Relaxed structures from a DFT study of P on Al's site in AlSb (F-43m)

They can include metastable forms and reference structures, such as a clean host or a free molecule. Learned potentials proposed many of the starting structures, and made any amorphous part.

A periodic cell (Al26PSb27, charge -2), relaxed in r2SCAN+rVV10:
54
Lattice="9.2372 0 -9.2372 0 9.2372 -9.2372 9.2372 9.2372 0" pbc="T T T"
Al 15.357 15.413 -18.408
Sb 10.752 10.621 -16.971
Sb 13.796 13.77 -16.965
Sb 16.747 16.926 -16.736
Al 9.209 6.22 -15.398
Al 15.397 12.329 -15.365
Sb 10.749 13.772 -13.919
Sb 13.82 16.896 -13.894
Sb 10.778 7.717 -13.844
Sb 13.924 10.749 -13.797
Sb 7.655 10.794 -13.842
Sb 16.972 13.832 -13.821
Al 9.31 15.416 -12.352
Al 12.309 6.18 -12.296
Al 9.229 9.252 -12.318
Al 12.354 12.328 -12.325
Al 15.384 15.368 -12.338
Al 15.538 9.324 -12.173
Al 18.347 12.209 -12.209
Sb 10.989 16.928 -10.958
Sb 10.756 4.595 -10.808
Sb 7.691 7.693 -10.792
Sb 13.872 7.717 -10.769
Sb 4.649 10.796 -10.822
Sb 10.774 10.8 -10.781
Sb 13.898 13.833 -10.75
Sb 7.719 13.949 -10.759
Sb 17.223 10.539 -10.48
Al 15.499 12.213 -9.368
Al 3.089 6.215 -9.268
Al 9.233 6.136 -9.247
Al 6.169 9.25 -9.248
Al 12.322 9.252 -9.23
Al 9.242 12.352 -9.24
P 0.569 8.395 -8.68
Sb 7.672 4.597 -7.725
Sb 4.641 7.715 -7.699
Sb 10.766 7.699 -7.714
Sb 7.705 10.799 -7.703
Sb 13.837 10.852 -7.724
Sb 10.749 13.95 -7.73
Al 9.197 2.984 -6.245
Al 12.285 6.109 -6.193
Al 6.189 6.18 -6.167
Al 9.252 9.25 -6.153
Al 12.271 12.386 -6.205
Al 3.121 9.247 -6.125
Al 15.277 9.294 -6.116
Sb 4.608 4.659 -4.635
Sb 7.712 7.72 -4.6
Sb 10.755 10.851 -4.635
Al 12.369 9.296 -3.197
Al 6.178 3.163 -3.069
Al 3.004 2.985 -0.047

A periodic cell (Al26PSb27, charge -2), relaxed in r2SCAN+rVV10:
54
Lattice="9.2372 0 -9.2372 0 9.2372 -9.2372 9.2372 9.2372 0" pbc="T T T"
Al 15.497 15.513 -18.365
Sb 10.809 10.782 -17.117
Sb 17.139 17.195 -17.14
Sb 13.884 13.997 -16.859
Al 18.344 15.512 -15.485
Al 15.381 12.352 -15.383
Al 15.4 18.205 -15.428
Al 12.339 15.474 -15.252
Sb 10.74 13.718 -13.966
Sb 10.749 7.711 -13.894
Sb 7.633 10.714 -13.925
Sb 13.87 10.741 -13.876
Sb 16.829 14.01 -13.874
Sb 13.669 17.187 -13.695
Al 9.15 3.244 -12.374
Al 9.23 15.233 -12.351
Al 12.326 6.228 -12.32
Al 9.207 9.252 -12.338
Al 15.465 9.266 -12.268
Al 6.17 12.291 -12.342
Al 12.312 12.289 -12.331
Al 15.211 15.489 -12.334
Sb 11.283 16.341 -11.182
Sb 10.787 4.678 -10.793
Sb 7.66 7.699 -10.793
Sb 10.764 10.759 -10.774
Sb 17.063 10.844 -10.766
Sb 13.892 7.724 -10.75
Sb 4.622 10.854 -10.719
Sb 13.909 13.742 -10.748
Sb 7.648 13.838 -10.737
Al 12.393 3.233 -9.19
Al 9.229 6.187 -9.239
Al 6.139 9.233 -9.234
Al 12.322 9.254 -9.211
Al 15.432 12.218 -9.212
Al 9.234 12.307 -9.228
Al 12.371 15.211 -9.139
Sb 7.694 4.614 -7.71
Sb 4.628 7.651 -7.699
Sb 10.776 7.701 -7.666
Sb 7.677 10.774 -7.678
Sb 13.895 10.724 -7.634
Sb 10.724 13.821 -7.606
Al 9.199 2.944 -6.266
Al 3.052 9.23 -6.225
Al 3.094 3.041 -6.131
Al 6.184 6.143 -6.134
Al 9.23 9.237 -6.131
Sb 4.611 4.627 -4.603
Sb 7.734 7.668 -4.574
Sb 10.69 10.858 -4.592
Al 2.496 0.39 -2.489
P 0.728 0.205 -0.764

A periodic cell (Al63PSb64, charge -1, atomic moments summing to 0.4 μB), relaxed in r2SCAN+rVV10:
128
Lattice="-12.3163 0 12.3163 0 12.3163 12.3163 -12.3163 12.3163 0" pbc="T T T"
Al -3.07 3.068 0.023
Al -3.122 0.023 3.142
Al -6.167 3.095 3.083
Al -9.249 6.191 3.067
Sb -4.619 4.634 4.621
Sb -7.699 7.714 4.616
Sb -10.783 10.791 4.602
Sb -13.854 13.881 4.623
Al -9.26 9.242 6.149
Al -12.332 12.312 6.149
Al -6.191 12.297 6.124
Al -9.244 15.378 6.135
Al -9.235 3.093 6.154
Al -3.079 3.092 6.165
Al -6.157 6.176 6.16
Sb -7.695 4.634 7.697
Sb -10.793 7.688 7.689
Sb -4.617 7.718 7.701
Sb -13.868 10.772 7.695
Sb -7.714 10.77 7.696
Sb -16.946 13.861 7.687
Sb -10.791 13.855 7.692
Sb -13.863 16.954 7.704
Al -6.151 3.092 9.237
Al -9.25 6.156 9.239
Al -12.328 9.228 9.233
Al -6.166 9.245 9.247
Al -21.486 12.333 9.197
Al -15.403 12.322 9.228
Al -9.251 12.317 9.234
Al -3.094 12.311 9.228
Al -12.319 15.406 9.233
Al -6.163 15.374 9.225
Al -12.297 3.062 9.254
Al -3.065 6.195 9.252
Sb -10.762 4.602 10.787
Sb -13.859 7.679 10.773
Sb -7.711 7.697 10.775
Sb -16.934 10.771 10.765
Sb -10.789 10.773 10.775
Sb -4.625 10.779 10.789
Sb -20.007 13.88 10.778
Sb -13.861 13.865 10.77
Sb -7.711 13.854 10.78
Sb -10.783 16.948 10.775
Sb -16.929 16.953 10.77
Sb -13.846 20.065 10.786
P -0.298 11.96 12.027
Al -12.32 6.134 12.312
Al -6.194 6.127 12.317
Al -21.536 9.248 12.288
Al -15.395 9.229 12.306
Al -9.248 9.233 12.32
Al -18.48 12.312 12.3
Al -12.32 12.324 12.312
Al -6.167 12.317 12.324
Al -15.398 15.406 12.313
Al -9.241 15.408 12.316
Al -12.32 18.498 12.312
Al -15.424 21.551 12.349
Al -21.617 15.319 12.357
Sb -23.252 13.724 13.691
Sb -16.938 7.688 13.841
Sb -20.025 10.791 13.849
Sb -13.853 10.773 13.846
Sb -16.936 13.854 13.842
Sb -20.044 16.893 13.837
Sb -16.974 19.983 13.845
Sb -10.787 20.056 13.843
Sb -13.847 4.604 13.872
Sb -10.78 7.68 13.854
Sb -7.708 10.775 13.861
Sb -10.778 13.864 13.855
Sb -4.633 13.861 13.871
Sb -13.856 16.949 13.851
Sb -7.707 16.952 13.859
Sb -13.997 23.055 13.975
Al -21.638 12.357 15.307
Al -24.59 15.318 15.328
Al -15.39 6.159 15.389
Al -18.479 9.242 15.372
Al -12.307 9.235 15.389
Al -15.393 12.318 15.385
Al -9.233 12.328 15.4
Al -18.494 15.376 15.387
Al -12.316 15.408 15.392
Al -21.558 18.441 15.389
Al -15.416 18.469 15.392
Al -18.484 21.537 15.393
Al -12.345 21.566 15.408
Sb -13.851 7.701 16.928
Sb -16.933 10.77 16.919
Sb -10.768 10.777 16.93
Sb -20.052 13.824 16.895
Sb -13.847 13.854 16.927
Sb -7.693 13.866 16.942
Sb -23.112 16.895 16.902
Sb -16.944 16.913 16.928
Sb -10.773 16.951 16.927
Sb -20.021 19.991 16.927
Sb -13.864 19.993 16.935
Sb -16.955 23.077 16.946
Al -24.628 18.444 18.442
Al -15.384 9.247 18.473
Al -12.306 12.316 18.473
Al -15.406 15.372 18.471
Al -18.477 18.456 18.471
Al -12.338 18.452 18.477
Al -21.553 21.536 18.467
Al -15.401 21.538 18.472
Al -18.477 24.612 18.47
Sb -13.844 10.782 20.016
Sb -16.963 13.826 19.987
Sb -10.759 13.858 20.008
Sb -20.021 16.914 20.003
Sb -13.855 16.896 20.02
Sb -23.101 19.983 19.978
Sb -16.931 19.99 20.015
Sb -19.998 23.076 19.992
Al -21.554 18.47 21.536
Al -18.473 21.537 21.548
Al -24.595 21.553 21.529
Al -15.394 18.441 21.554
Sb -22.969 23.054 22.96
Sb -13.901 13.878 23.059
Sb -16.931 16.899 23.093
Sb -20.008 19.994 23.086
Al -18.47 18.453 24.612

A periodic cell (Al26PSb27, charge -1, atomic moments summing to 0.4 μB), relaxed in r2SCAN+rVV10:
54
Lattice="9.2372 0 -9.2372 0 9.2372 -9.2372 9.2372 9.2372 0" pbc="T T T"
Sb 10.735 10.716 -16.982
Sb 13.804 13.809 -16.954
Sb 16.765 16.892 -16.788
Al 12.313 9.248 -15.402
Al 15.381 12.316 -15.389
Al 18.412 15.401 -15.363
Sb 10.758 7.71 -13.868
Sb 7.671 10.797 -13.855
Sb 10.753 13.81 -13.905
Sb 13.837 16.932 -13.878
Sb 13.874 10.753 -13.835
Sb 16.924 13.824 -13.812
Al 6.155 6.174 -12.319
Al 12.305 6.185 -12.315
Al 9.235 9.264 -12.324
Al 12.323 12.32 -12.33
Al 15.467 9.287 -12.238
Al 18.418 12.27 -12.249
Sb 10.934 16.915 -10.934
Sb 10.763 4.626 -10.793
Sb 7.705 7.722 -10.776
Sb 13.855 7.721 -10.775
Sb 4.622 10.8 -10.8
Sb 10.771 10.801 -10.77
Sb 13.896 13.829 -10.784
Sb 7.699 13.92 -10.772
Sb 17.085 10.667 -10.617
Al 15.455 12.273 -9.288
Al 12.348 15.405 -9.295
Al 9.242 6.171 -9.234
Al 15.345 6.16 -9.209
Al 6.156 9.261 -9.244
Al 12.321 9.261 -9.229
Al 9.236 12.36 -9.239
P 0.226 8.784 -9.011
Sb 7.684 4.63 -7.711
Sb 4.613 7.711 -7.717
Sb 10.777 7.721 -7.694
Sb 7.705 10.799 -7.705
Sb 13.838 10.84 -7.706
Sb 10.753 13.95 -7.72
Al 9.209 3.037 -6.217
Al 3.05 3.151 -6.185
Al 12.301 6.143 -6.17
Al 6.167 6.191 -6.164
Al 9.245 9.263 -6.147
Al 15.319 9.28 -6.135
Sb 4.614 4.657 -4.625
Sb 7.705 7.724 -4.605
Sb 10.765 10.845 -4.629
Al 3.111 0.05 -3.16
Al 6.164 3.128 -3.074
Al 9.273 6.166 -3.113
Al 3.022 3.039 -0.027

A periodic cell (Al26PSb27, charge -1, atomic moments summing to 0.4 μB), relaxed in r2SCAN+rVV10:
54
Lattice="9.2372 0 -9.2372 0 9.2372 -9.2372 9.2372 9.2372 0" pbc="T T T"
Sb 10.754 10.813 -16.982
Sb 13.825 13.778 -16.969
Sb 16.803 16.761 -16.82
Al 12.339 15.367 -15.421
Al 15.4 18.438 -15.408
Sb 10.771 7.679 -13.899
Sb 13.858 10.741 -13.86
Sb 7.723 10.762 -13.911
Sb 10.789 13.87 -13.858
Sb 13.889 16.893 -13.882
Sb 16.971 13.784 -13.834
Al 6.201 12.304 -12.357
Al 9.252 9.23 -12.346
Al 12.337 12.315 -12.334
Al 15.428 15.365 -12.338
Al 9.34 15.459 -12.266
Al 12.348 18.369 -12.335
Sb 10.809 4.622 -10.808
Sb 7.716 7.693 -10.799
Sb 13.878 7.677 -10.782
Sb 4.649 10.75 -10.85
Sb 10.793 10.767 -10.795
Sb 16.959 10.833 -10.754
Sb 7.734 13.861 -10.818
Sb 13.873 13.859 -10.789
Sb 10.764 17.076 -10.719
Al 9.263 6.156 -9.258
Al 6.17 9.24 -9.26
Al 3.088 12.252 -9.308
Al 9.252 12.318 -9.254
Al 6.135 15.31 -9.257
Al 12.305 15.445 -9.328
Al 6.18 3.109 -9.239
Al 12.341 9.231 -9.25
P 8.935 0.087 -8.978
Sb 7.709 4.656 -7.695
Sb 4.62 7.701 -7.73
Sb 10.798 7.695 -7.709
Sb 7.719 10.771 -7.713
Sb 13.9 10.769 -7.721
Sb 10.821 13.86 -7.743
Al 9.259 3.102 -6.177
Al 6.178 6.206 -6.158
Al 3.057 9.238 -6.214
Al 9.266 9.245 -6.159
Al 6.163 12.291 -6.162
Al 12.35 12.31 -6.193
Al 9.247 15.315 -6.158
Sb 4.65 4.622 -4.647
Sb 7.746 7.705 -4.599
Sb 10.855 10.749 -4.632
Al 0.066 3.02 -3.085
Al 3.1 6.164 -3.117
Al 6.204 9.236 -3.055

A periodic cell (Al26PSb27, charge +2), relaxed in HSE06:
54
Lattice="9.2372 0 -9.2372 0 9.2372 -9.2372 9.2372 9.2372 0" pbc="T T T"
Sb 16.97 16.957 -16.97
Sb 10.771 10.766 -16.935
Sb 13.865 13.87 -16.915
Sb 13.859 10.808 -13.853
Sb 16.92 13.869 -13.861
Sb 13.857 16.94 -13.855
Sb 10.78 7.698 -13.827
Sb 7.703 10.773 -13.834
Sb 10.796 13.869 -13.846
Al 6.163 6.176 -12.31
Al 9.238 9.235 -12.297
Al 12.303 12.311 -12.298
Sb 10.773 4.639 -10.771
Sb 7.698 7.703 -10.773
Sb 13.831 7.695 -10.781
Sb 4.636 10.774 -10.768
Sb 10.774 10.775 -10.772
Sb 16.942 10.758 -10.773
Sb 7.697 13.828 -10.777
Sb 13.849 13.87 -10.79
Sb 10.74 16.956 -10.743
P 9.241 0.029 -9.233
Al 6.142 3.096 -9.183
Al 3.092 6.145 -9.17
Al 9.237 6.176 -9.237
Al 6.173 9.236 -9.233
Al 12.302 9.233 -9.239
Al 9.237 12.3 -9.236
Sb 7.7 4.64 -7.702
Sb 4.643 7.699 -7.692
Sb 10.776 7.702 -7.7
Sb 7.702 10.774 -7.699
Sb 13.839 10.772 -7.706
Sb 10.777 13.831 -7.696
Al 6.153 0.055 -6.152
Al 3.088 3.074 -6.153
Al 6.147 6.136 -6.151
Al 12.312 6.177 -6.161
Al 9.237 9.233 -6.173
Al 6.175 12.311 -6.171
Al 9.176 3.1 -6.136
Al 0.068 6.144 -6.143
Al 3.103 9.171 -6.131
Sb 4.617 4.606 -4.618
Sb 7.693 7.694 -4.647
Sb 10.772 10.773 -4.639
Al 3.085 0.056 -3.084
Al 0.06 3.096 -3.097
Al 6.148 3.074 -3.085
Al 3.088 6.137 -3.087
Al 9.168 6.142 -3.093
Al 6.136 9.166 -3.104
Al 3.097 3.098 -0.054
Al 6.145 6.142 -0.067

A periodic cell (Al26PSb27, charge +1, net moment 1 μB), relaxed in HSE06:
54
Lattice="9.2372 0 -9.2372 0 9.2372 -9.2372 9.2372 9.2372 0" pbc="T T T"
Sb 10.746 10.768 -16.965
Sb 13.849 13.85 -16.927
Sb 16.902 16.951 -16.892
Sb 13.854 10.779 -13.857
Sb 10.784 13.85 -13.862
Sb 13.857 16.923 -13.855
Sb 10.773 7.696 -13.838
Sb 7.698 10.777 -13.835
Sb 16.928 13.853 -13.849
Al 6.165 6.163 -12.31
Al 9.24 9.238 -12.302
Al 12.315 12.313 -12.312
Sb 10.775 4.642 -10.774
Sb 7.697 7.702 -10.775
Sb 13.844 7.697 -10.771
Sb 4.639 10.777 -10.775
Sb 10.778 10.782 -10.776
Sb 16.957 10.786 -10.753
Sb 7.705 13.858 -10.769
Sb 13.862 13.855 -10.784
Sb 10.82 16.95 -10.807
Al 6.153 3.086 -9.195
Al 3.091 6.152 -9.215
Al 9.238 6.175 -9.236
Al 6.17 9.238 -9.232
Al 12.305 9.237 -9.239
Al 9.238 12.309 -9.236
P 9.231 18.455 -9.242
Sb 7.699 4.643 -7.7
Sb 4.633 7.697 -7.699
Sb 10.779 7.701 -7.696
Sb 7.698 10.782 -7.696
Sb 13.838 10.776 -7.7
Sb 10.77 13.857 -7.704
Al 9.191 3.082 -6.155
Al 12.312 6.161 -6.161
Al 3.075 9.194 -6.159
Al 9.235 9.236 -6.169
Al 6.162 12.312 -6.16
Al 12.312 12.323 -6.163
Al 6.133 0.036 -6.132
Al 0.021 6.153 -6.145
Al 6.151 6.152 -6.148
Sb 4.618 4.611 -4.619
Sb 7.703 7.697 -4.63
Sb 10.776 10.775 -4.637
Al 3.106 0.035 -3.103
Al 0.044 3.085 -3.084
Al 6.162 3.089 -3.074
Al 3.089 6.151 -3.084
Al 9.22 6.154 -3.085
Al 6.161 9.198 -3.076
Al 3.081 3.081 -0.044
Al 6.151 6.154 -0.016

A periodic cell (Al26PSb27), relaxed in HSE06:
54
Lattice="9.2372 0 -9.2372 0 9.2372 -9.2372 9.2372 9.2372 0" pbc="T T T"
Al 15.382 15.4 -18.422
Sb 10.696 10.728 -17.023
Sb 13.816 13.808 -16.946
Sb 16.827 16.958 -16.804
Al 15.382 12.306 -15.389
Al 12.304 15.367 -15.405
Al 18.436 15.395 -15.375
Sb 10.757 7.696 -13.854
Sb 13.845 10.745 -13.867
Sb 10.763 13.81 -13.891
Sb 13.855 16.884 -13.857
Sb 7.681 10.795 -13.832
Sb 16.933 13.819 -13.829
Al 6.172 6.142 -12.303
Al 12.33 6.184 -12.317
Al 9.235 9.248 -12.311
Al 12.322 12.307 -12.329
Al 9.289 15.404 -12.322
Sb 10.912 16.956 -10.875
Sb 10.781 4.65 -10.783
Sb 7.697 7.706 -10.776
Sb 13.867 7.705 -10.752
Sb 4.649 10.793 -10.796
Sb 10.777 10.789 -10.774
Sb 13.884 13.818 -10.779
Sb 7.722 13.914 -10.751
Sb 16.986 10.787 -10.717
Al 12.34 15.39 -9.274
P 9.208 18.362 -9.263
Al 6.172 3.07 -9.196
Al 9.239 6.174 -9.235
Al 6.165 9.249 -9.236
Al 12.315 9.248 -9.231
Al 9.24 12.327 -9.234
Sb 7.691 4.651 -7.69
Sb 4.623 7.694 -7.716
Sb 10.782 7.704 -7.692
Sb 7.703 10.788 -7.694
Sb 13.835 10.796 -7.678
Sb 10.761 13.905 -7.713
Al 9.194 3.045 -6.193
Al 3.062 3.125 -6.17
Al 3.043 9.207 -6.196
Al 9.247 9.249 -6.156
Al 6.094 0.028 -6.09
Al 6.159 6.183 -6.141
Sb 4.621 4.635 -4.615
Sb 7.724 7.706 -4.605
Sb 10.796 10.795 -4.63
Al 3.148 0.025 -3.139
Al 0.035 3.068 -3.06
Al 6.184 3.135 -3.056
Al 6.185 9.232 -3.049
Al 3.048 3.045 -0.049

A periodic cell (Al26PSb27, charge -1, net moment 1 μB), relaxed in HSE06:
54
Lattice="9.2372 0 -9.2372 0 9.2372 -9.2372 9.2372 9.2372 0" pbc="T T T"
Al 12.243 12.239 -18.333
Sb 10.543 10.595 -17.165
Sb 13.84 13.851 -16.93
Sb 16.851 16.942 -16.845
Al 12.215 9.383 -15.498
Al 9.384 12.247 -15.463
Al 9.252 6.2 -15.355
Al 15.391 12.347 -15.365
Al 12.353 15.396 -15.354
Al 6.179 9.302 -15.308
Sb 10.813 7.762 -13.861
Sb 13.831 10.783 -13.879
Sb 10.778 13.86 -13.857
Sb 7.759 10.856 -13.831
Sb 16.975 13.843 -13.806
Sb 13.91 16.939 -13.808
Al 6.215 6.163 -12.265
Al 12.312 6.201 -12.291
Al 3.173 9.297 -12.297
Al 9.261 9.268 -12.3
Al 15.383 9.283 -12.323
Al 6.204 12.364 -12.272
Al 12.348 12.351 -12.319
Al 9.275 15.434 -12.311
Sb 13.867 7.735 -10.757
Sb 10.805 10.819 -10.756
Sb 10.883 16.946 -10.846
Sb 10.835 4.624 -10.72
Sb 7.741 7.729 -10.734
Sb 16.953 10.751 -10.75
Sb 4.646 10.854 -10.717
Sb 13.913 13.846 -10.74
Sb 7.734 13.92 -10.739
Al 6.22 3.076 -9.161
Al 3.132 6.197 -9.22
Al 9.27 6.161 -9.203
Al 15.383 6.181 -9.2
Al 6.176 9.268 -9.212
Al 12.333 9.267 -9.21
Al 9.261 12.353 -9.213
Sb 10.813 7.715 -7.663
Sb 4.621 7.763 -7.656
Sb 7.721 10.817 -7.667
Sb 10.8 13.914 -7.677
Sb 7.755 4.627 -7.634
Sb 13.871 10.804 -7.648
Al 6.187 6.202 -6.152
Al 3.108 3.14 -6.128
Al 9.268 9.266 -6.138
Sb 4.654 4.675 -4.58
Sb 7.718 7.741 -4.6
Sb 10.829 10.802 -4.6
Al 0.071 3.069 -3.015
P 8.505 8.419 -0.731

A periodic cell (Al26PSb27, charge -2), relaxed in HSE06:
54
Lattice="9.2372 0 -9.2372 0 9.2372 -9.2372 9.2372 9.2372 0" pbc="T T T"
Al 15.416 15.485 -18.393
Sb 10.779 10.582 -17.042
Sb 13.818 13.843 -16.965
Sb 16.954 17.005 -16.827
Al 12.367 9.305 -15.313
Al 15.348 12.351 -15.347
Al 18.333 15.398 -15.262
Sb 10.72 13.727 -13.975
Sb 7.651 10.779 -13.884
Sb 13.815 16.92 -13.913
Sb 10.759 7.729 -13.837
Sb 13.865 10.827 -13.744
Sb 16.829 13.859 -13.718
Al 12.307 6.21 -12.274
Al 9.203 9.267 -12.305
Al 15.503 9.376 -12.182
Al 18.32 12.247 -12.205
Al 12.348 12.443 -12.236
Al 15.2 15.363 -12.207
Sb 11.158 16.785 -11.31
Sb 10.731 4.62 -10.801
Sb 7.638 7.7 -10.797
Sb 13.878 7.756 -10.754
Sb 4.639 10.842 -10.84
Sb 10.752 10.831 -10.779
Sb 7.713 13.977 -10.785
Sb 17.148 10.611 -10.498
Sb 13.662 14.007 -10.52
Al 15.373 12.276 -9.475
Al 6.136 9.277 -9.26
Al 9.182 6.149 -9.246
Al 12.296 9.282 -9.227
Al 9.208 12.377 -9.242
P 0.72 8.398 -9.003
Al 2.575 6.705 -8.919
Sb 7.624 4.56 -7.778
Sb 10.732 7.715 -7.724
Sb 4.642 7.772 -7.652
Sb 7.652 10.839 -7.704
Sb 13.861 10.847 -7.74
Sb 10.654 13.936 -7.63
Al 9.179 2.943 -6.323
Al 12.25 6.131 -6.186
Al 6.175 6.153 -6.197
Al 15.327 9.232 -6.189
Al 9.208 9.272 -6.177
Al 12.299 12.392 -6.224
Sb 10.693 10.924 -4.686
Sb 4.594 4.678 -4.628
Sb 7.635 7.762 -4.636
Al 3.141 0.193 -3.3
Al 9.242 6.165 -3.237
Al 6.197 3.17 -3.103
Al 3.025 3.042 -0.041

A periodic cell (Al26PSb27, charge -3, net moment 1 μB), relaxed in HSE06:
54
Lattice="9.2372 0 -9.2372 0 9.2372 -9.2372 9.2372 9.2372 0" pbc="T T T"
Al 15.357 15.378 -18.382
Sb 10.517 10.615 -17.165
Sb 17.105 16.932 -17.107
Sb 13.756 13.858 -16.876
Al 15.565 18.457 -15.577
Al 12.18 9.391 -15.464
Al 9.334 12.286 -15.461
Al 18.37 15.373 -15.362
Al 15.31 12.322 -15.329
Al 12.236 15.397 -15.281
Sb 13.996 17.001 -14.02
Sb 10.731 7.726 -13.878
Sb 7.698 10.811 -13.9
Sb 13.775 10.776 -13.8
Sb 10.624 13.896 -13.752
Sb 16.847 13.862 -13.769
Al 12.278 6.227 -12.287
Al 9.19 9.251 -12.319
Al 12.271 12.38 -12.286
Al 15.252 15.404 -12.252
Al 15.44 9.402 -12.195
Al 18.351 12.299 -12.196
Al 9.229 15.593 -11.952
Sb 11.655 16.723 -11.668
Sb 10.736 4.659 -10.756
Sb 7.634 7.715 -10.766
Sb 13.868 7.729 -10.741
Sb 10.735 10.778 -10.749
Sb 4.638 10.92 -10.733
Sb 7.633 13.829 -10.729
Sb 13.733 13.898 -10.634
Sb 17.142 10.622 -10.537
P 9.811 16.65 -9.827
Al 15.441 12.285 -9.352
Al 9.175 6.173 -9.196
Al 6.066 9.231 -9.223
Al 12.303 9.251 -9.201
Al 9.172 12.291 -9.184
Al 11.929 15.578 -9.247
Al 12.176 3.055 -9.138
Sb 7.647 4.616 -7.665
Sb 4.473 7.727 -7.7
Sb 10.745 7.714 -7.653
Sb 13.889 10.808 -7.711
Sb 7.618 10.756 -7.641
Sb 10.715 13.827 -7.641
Al 3.09 3.12 -6.188
Al 6.131 6.23 -6.144
Al 9.203 9.235 -6.088
Sb 10.707 10.929 -4.662
Sb 4.59 4.672 -4.602
Sb 7.679 7.74 -4.488
Al 3.387 0.39 -3.42
Al 6.175 3.123 -3.1

A periodic cell (Al26PSb27, charge -4), relaxed in HSE06:
54
Lattice="9.2372 0 -9.2372 0 9.2372 -9.2372 9.2372 9.2372 0" pbc="T T T"
Al 12.18 12.287 -18.353
Al 15.367 15.395 -18.335
Sb 10.507 10.588 -17.18
Sb 17.144 16.98 -17.149
Sb 13.75 13.863 -16.858
Al 15.575 18.413 -15.604
Al 12.181 9.384 -15.473
Al 9.342 12.256 -15.466
Al 18.336 15.389 -15.383
Al 15.308 12.319 -15.319
Al 12.223 15.386 -15.221
Sb 13.996 17.004 -14.023
Sb 10.718 7.723 -13.884
Sb 7.684 10.797 -13.917
Sb 13.77 10.763 -13.794
Sb 16.851 13.865 -13.763
Sb 10.579 13.865 -13.748
Al 12.276 6.234 -12.283
Al 9.178 9.252 -12.317
Al 12.264 12.382 -12.29
Al 15.212 15.393 -12.255
Al 15.448 9.396 -12.192
Al 18.347 12.289 -12.193
Al 9.266 15.621 -11.89
Sb 11.784 16.611 -11.829
Sb 7.623 7.7 -10.765
Sb 10.74 4.652 -10.75
Sb 13.872 7.727 -10.725
Sb 10.723 10.784 -10.739
Sb 4.651 10.946 -10.724
Sb 7.618 13.859 -10.724
Sb 13.723 13.882 -10.619
Sb 17.157 10.6 -10.525
P 9.891 16.813 -9.908
Al 15.434 12.264 -9.377
Al 11.874 15.626 -9.303
Al 9.169 6.162 -9.182
Al 6.059 9.232 -9.22
Al 12.295 9.252 -9.19
Al 9.161 12.318 -9.178
Sb 7.638 4.59 -7.665
Sb 4.461 7.711 -7.713
Sb 13.896 10.804 -7.707
Sb 10.743 7.705 -7.631
Sb 7.622 10.756 -7.635
Sb 10.719 13.862 -7.649
Al 3.084 3.132 -6.203
Al 6.136 6.234 -6.151
Al 9.203 9.236 -6.062
Sb 10.719 10.945 -4.659
Sb 4.593 4.677 -4.602
Sb 7.685 7.72 -4.47
Al 3.34 0.383 -3.342
Al 6.191 3.127 -3.096

A periodic cell (Al26PSb27, charge -2, net moment 2 μB), relaxed in HSE06:
54
Lattice="9.2372 0 -9.2372 0 9.2372 -9.2372 9.2372 9.2372 0" pbc="T T T"
Sb 10.576 10.652 -17.155
Sb 13.812 13.887 -16.956
Sb 16.937 16.969 -16.893
Al 12.224 9.379 -15.469
Al 15.333 12.371 -15.358
Al 18.387 15.388 -15.339
Sb 10.751 7.75 -13.894
Sb 7.678 10.842 -13.878
Sb 10.728 13.833 -13.928
Sb 13.825 16.981 -13.879
Sb 13.802 10.808 -13.84
Sb 16.874 13.863 -13.767
Al 12.282 6.236 -12.31
Al 9.209 9.276 -12.343
Al 12.316 12.404 -12.297
Al 15.289 15.406 -12.265
Al 15.446 9.423 -12.22
Al 18.332 12.271 -12.19
Sb 10.964 16.853 -11.125
Sb 10.739 4.655 -10.799
Sb 7.659 7.74 -10.794
Sb 13.858 7.772 -10.785
Sb 10.751 10.82 -10.789
Sb 4.616 10.885 -10.771
Sb 7.705 13.946 -10.764
Sb 13.772 13.925 -10.649
Sb 17.133 10.599 -10.525
Al 15.439 12.275 -9.369
Al 12.212 3.083 -9.198
Al 9.191 6.177 -9.245
Al 15.38 6.232 -9.206
Al 6.128 9.284 -9.249
Al 12.304 9.287 -9.231
Al 9.215 12.349 -9.232
Al 2.877 6.319 -9.118
P 0.843 7.962 -8.793
Sb 7.636 4.633 -7.725
Sb 10.732 7.745 -7.713
Sb 4.587 7.784 -7.69
Sb 7.647 10.837 -7.688
Sb 13.868 10.834 -7.717
Sb 10.72 13.854 -7.639
Al 9.241 3.045 -6.281
Al 6.141 0.029 -6.167
Al 3.069 3.097 -6.163
Al 6.131 6.216 -6.19
Al 12.273 6.19 -6.172
Al 9.206 9.288 -6.152
Sb 4.589 4.686 -4.624
Sb 7.617 7.788 -4.62
Sb 10.705 10.885 -4.615
Al 3.131 0.168 -3.179
Al 9.186 6.171 -3.199
Al 6.169 3.168 -3.084
